Relaxed structures: FePd3Au

One point defect at a time was put into FePd3Au: Fe vacancy; Pd vacancy (next to 3 Au, 2 Fe and 7 Pd). The perfect cell has 30 atoms. Its lattice was held, and the atoms relaxed.

FePd3Au (C2/c), spin-polarized, relaxed in r2SCAN:
{"group": "C2/c", "cell": {"a": 4.78, "b": 13.841, "c": 4.782, "beta": 108.34}, "sites": [["Au", "4e", 0, 0.3484, 0.25], ["Fe", "4e", 0, 0.1466, 0.25], ["Pd", "4e", 0, 0.0497, 0.75], ["Pd", "4e", 0, 0.2496, 0.75], ["Pd", "4e", 0, 0.4475, 0.75]]}

A neutral Fe vacancy in FePd3Au (C2/c), 30-atom cell, spin-polarized, relaxed in r2SCAN:
29
Lattice="6.2907 0 -4.5305 -0.8791 -6.9203 -4.5405 -0.8791 6.9203 -4.5405" pbc="T T T"
Pd 4.158 -0.701 -12.47
Fe 3.399 -2.017 -10.209
Pd 0.993 -0.709 -10.215
Pd 3.399 0.691 -10.209
Pd 3.399 3.446 -10.209
Pd 2.67 -3.458 -7.953
Fe 2.63 2.019 -7.963
Au 2.635 4.832 -7.952
Fe 5.048 -4.902 -7.914
Au 0.254 -2.136 -7.943
Au 5.043 -2.088 -7.925
Pd 2.64 -0.701 -7.947
Pd 0.254 0.734 -7.943
Pd 5.019 0.721 -7.931
Pd 0.254 3.457 -7.943
Pd 5.008 3.462 -7.924
Au 1.855 -4.815 -5.716
Pd -0.529 -3.445 -5.654
Fe 1.875 -2.033 -5.684
Pd -0.485 -0.709 -5.672
Pd 4.278 -0.73 -5.668
Pd 1.901 0.692 -5.684
Au 4.278 2.09 -5.668
Pd 1.916 3.475 -5.693
Fe -0.488 4.887 -5.662
Au -0.468 2.105 -5.63
Pd 1.133 -0.695 -3.403
Pd 3.538 0.721 -3.405
Pd 0.365 0.692 -1.122

A neutral Fe vacancy in FePd3Au (C2/c), 30-atom cell, spin-polarized, relaxed in PBEsol:
29
Lattice="6.2592 0 -4.5068 -0.8523 -6.8509 -4.4857 -0.8523 6.8509 -4.4857" pbc="T T T"
Pd 4.176 -0.683 -12.349
Fe 3.416 -2.007 -10.109
Pd 1.031 -0.7 -10.106
Pd 3.416 0.681 -10.109
Pd 3.416 3.41 -10.109
Pd 2.679 -3.418 -7.873
Au 0.286 -2.111 -7.855
Au 5.036 -2.071 -7.858
Pd 2.656 -0.683 -7.869
Pd 0.286 0.722 -7.855
Pd 5.022 0.712 -7.862
Fe 2.645 2.008 -7.883
Pd 0.286 3.421 -7.855
Pd 5.005 3.432 -7.858
Au 2.648 4.78 -7.873
Fe 5.039 -4.842 -7.848
Au 1.868 -4.767 -5.656
Pd -0.495 -3.414 -5.592
Fe 1.886 -2.024 -5.632
Pd -0.459 -0.7 -5.604
Pd 4.268 -0.72 -5.623
Pd 1.908 0.68 -5.626
Au -0.443 2.084 -5.569
Au 4.268 2.072 -5.623
Pd 1.92 3.437 -5.633
Fe -0.461 4.827 -5.592
Pd 1.139 -0.683 -3.37
Pd 3.514 0.712 -3.384
Pd 0.369 0.68 -1.114

A neutral Pd vacancy (next to 3 Au, 2 Fe and 7 Pd) in FePd3Au (C2/c), 30-atom cell, spin-polarized, relaxed in r2SCAN:
29
Lattice="6.2907 0 -4.5305 -0.8791 -6.9203 -4.5405 -0.8791 6.9203 -4.5405" pbc="T T T"
Pd 4.182 -0.649 -12.477
Fe 3.399 -2.027 -10.209
Pd 0.996 -0.723 -10.208
Pd 3.399 0.674 -10.209
Pd 3.399 3.438 -10.209
Fe 5.037 -4.885 -7.95
Pd 5.061 3.476 -7.958
Pd 2.616 -3.444 -7.919
Au 5.03 -2.105 -7.94
Au 0.254 -2.014 -7.943
Pd 2.617 -0.649 -7.94
Pd 5.036 0.731 -7.943
Fe 2.641 2.035 -7.926
Pd 0.254 3.406 -7.943
Au 2.648 4.815 -7.936
Pd -0.466 -3.468 -5.693
Fe 1.888 -2.032 -5.679
Pd -0.488 -0.723 -5.679
Pd 4.278 -0.725 -5.668
Pd 1.882 0.695 -5.692
Au -0.504 2.036 -5.746
Au 4.278 2.116 -5.668
Pd 1.853 3.452 -5.654
Fe -0.501 4.889 -5.667
Au 1.892 -4.885 -5.6
Pd 1.133 -0.693 -3.403
Pd 3.521 0.731 -3.393
Fe 1.133 2.031 -3.403
Pd 0.385 0.695 -1.114

A neutral Pd vacancy (next to 3 Au, 2 Fe and 7 Pd) in FePd3Au (C2/c), 30-atom cell, spin-polarized, relaxed in PBEsol:
29
Lattice="6.2592 0 -4.5068 -0.8523 -6.8509 -4.4857 -0.8523 6.8509 -4.4857" pbc="T T T"
Pd 4.202 -0.644 -12.354
Fe 3.416 -2.018 -10.109
Pd 1.033 -0.712 -10.095
Pd 3.416 0.666 -10.109
Pd 3.416 3.406 -10.109
Fe 5.027 -4.828 -7.883
Au 5.024 -2.082 -7.872
Au 0.286 -2.004 -7.855
Pd 2.63 -0.644 -7.863
Pd 5.033 0.72 -7.874
Pd 0.286 3.383 -7.855
Pd 5.047 3.436 -7.886
Au 2.66 4.769 -7.86
Pd 2.637 -3.414 -7.846
Fe 2.657 2.023 -7.849
Au -0.475 2.023 -5.678
Pd -0.444 -3.435 -5.621
Fe 1.895 -2.018 -5.625
Pd -0.46 -0.712 -5.615
Pd 4.268 -0.714 -5.623
Pd 1.888 0.682 -5.644
Au 4.268 2.089 -5.623
Pd 1.869 3.416 -5.603
Fe -0.47 4.833 -5.6
Au 1.9 -4.828 -5.546
Pd 1.139 -0.678 -3.37
Pd 3.503 0.72 -3.371
Fe 1.139 2.02 -3.37
Pd 0.39 0.682 -1.096
